Relaxed structures: IrPtNi2Al4

In IrPtNi2Al4, every Pt atom was replaced by Co or Ag. Each began in the structure of IrPtNi2Al4, and the atoms and the lattice relaxed within its symmetry.

IrPtNi2Al4 (I4mm), relaxed in LDA (VASP):
{"group": "I4mm", "cell": {"a": 4.035, "c": 12.486}, "sites": [["Al", "4b", 0, 0.5, 0.1271], ["Al", "4b", 0, 0.5, 0.374], ["Ir", "2a", 0, 0, 0.7533], ["Ni", "2a", 0, 0, 0.246], ["Ni", "2a", 0, 0, 0.9958], ["Pt", "2a", 0, 0, 0.5025]]}

IrPtNi2Al4 (I4mm), relaxed in r2SCAN-L (VASP):
{"group": "I4mm", "cell": {"a": 4.057, "c": 12.733}, "sites": [["Al", "4b", 0, 0.5, 0.1271], ["Al", "4b", 0, 0.5, 0.3738], ["Ir", "2a", 0, 0, 0.7543], ["Ni", "2a", 0, 0, 0.2439], ["Ni", "2a", 0, 0, 0.9986], ["Pt", "2a", 0, 0, 0.5014]]}

IrPtNi2Al4 (I4mm), relaxed in HSE06 (our DFT code):
{"group": "I4mm", "cell": {"a": 4.062, "c": 12.57}, "sites": [["Al", "4b", 0, 0.5, 0.1275], ["Al", "4b", 0, 0.5, 0.374], ["Ir", "2a", 0, 0, 0.7524], ["Ni", "2a", 0, 0, 0.2483], ["Ni", "2a", 0, 0, 0.9912], ["Pt", "2a", 0, 0, 0.5051]]}

IrCoNi2Al4 (I4mm), relaxed in PBEsol (our DFT code):
{"group": "I4mm", "cell": {"a": 4.022, "c": 11.994}, "sites": [["Al", "4b", 0, 0.5, 0.1193], ["Al", "4b", 0, 0.5, 0.3803], ["Co", "2a", 0, 0, 0.5023], ["Ir", "2a", 0, 0, 0.7479], ["Ni", "2a", 0, 0, 0.2545], ["Ni", "2a", 0, 0, 0.9962]]}

IrCoNi2Al4 (I4mm), relaxed in LDA (VASP):
{"group": "I4mm", "cell": {"a": 3.99, "c": 11.93}, "sites": [["Al", "4b", 0, 0.5, 0.1188], ["Al", "4b", 0, 0.5, 0.3807], ["Co", "2a", 0, 0, 0.5022], ["Ir", "2a", 0, 0, 0.7479], ["Ni", "2a", 0, 0, 0.2547], ["Ni", "2a", 0, 0, 0.9962]]}

IrCoNi2Al4 (I4mm), relaxed in r2SCAN-L (VASP):
{"group": "I4mm", "cell": {"a": 4.013, "c": 12.154}, "sites": [["Al", "4b", 0, 0.5, 0.1188], ["Al", "4b", 0, 0.5, 0.3807], ["Co", "2a", 0, 0, 0.5021], ["Ir", "2a", 0, 0, 0.7475], ["Ni", "2a", 0, 0, 0.2548], ["Ni", "2a", 0, 0, 0.9966]]}

IrCoNi2Al4 (I4mm), relaxed in HSE06 (our DFT code):
{"group": "I4mm", "cell": {"a": 3.934, "c": 12.506}, "sites": [["Al", "4b", 0, 0.5, 0.1194], ["Al", "4b", 0, 0.5, 0.3801], ["Co", "2a", 0, 0, 0.505], ["Ir", "2a", 0, 0, 0.7472], ["Ni", "2a", 0, 0, 0.254], ["Ni", "2a", 0, 0, 0.995]]}

IrAgNi2Al4 (I4mm), relaxed in PBEsol (our DFT code):
{"group": "I4mm", "cell": {"a": 4.143, "c": 12.365}, "sites": [["Ag", "2a", 0, 0, 0.5021], ["Al", "4b", 0, 0.5, 0.1306], ["Al", "4b", 0, 0.5, 0.3706], ["Ir", "2a", 0, 0, 0.7547], ["Ni", "2a", 0, 0, 0.2425], ["Ni", "2a", 0, 0, 0.9983]]}

IrAgNi2Al4 (I4mm), relaxed in LDA (VASP):
{"group": "I4mm", "cell": {"a": 4.115, "c": 12.264}, "sites": [["Ag", "2a", 0, 0, 0.5022], ["Al", "4b", 0, 0.5, 0.1302], ["Al", "4b", 0, 0.5, 0.3711], ["Ir", "2a", 0, 0, 0.7545], ["Ni", "2a", 0, 0, 0.2423], ["Ni", "2a", 0, 0, 0.9983]]}

IrAgNi2Al4 (I4mm), relaxed in r2SCAN-L (VASP):
{"group": "I4mm", "cell": {"a": 4.158, "c": 12.44}, "sites": [["Ag", "2a", 0, 0, 0.5013], ["Al", "4b", 0, 0.5, 0.1309], ["Al", "4b", 0, 0.5, 0.3701], ["Ir", "2a", 0, 0, 0.7548], ["Ni", "2a", 0, 0, 0.2424], ["Ni", "2a", 0, 0, 0.9995]]}

IrAgNi2Al4 (I4mm), relaxed in HSE06 (our DFT code):
{"group": "I4mm", "cell": {"a": 4.155, "c": 12.393}, "sites": [["Ag", "2a", 0, 0, 0.5037], ["Al", "4b", 0, 0.5, 0.1321], ["Al", "4b", 0, 0.5, 0.3698], ["Ir", "2a", 0, 0, 0.7551], ["Ni", "2a", 0, 0, 0.2416], ["Ni", "2a", 0, 0, 0.9959]]}
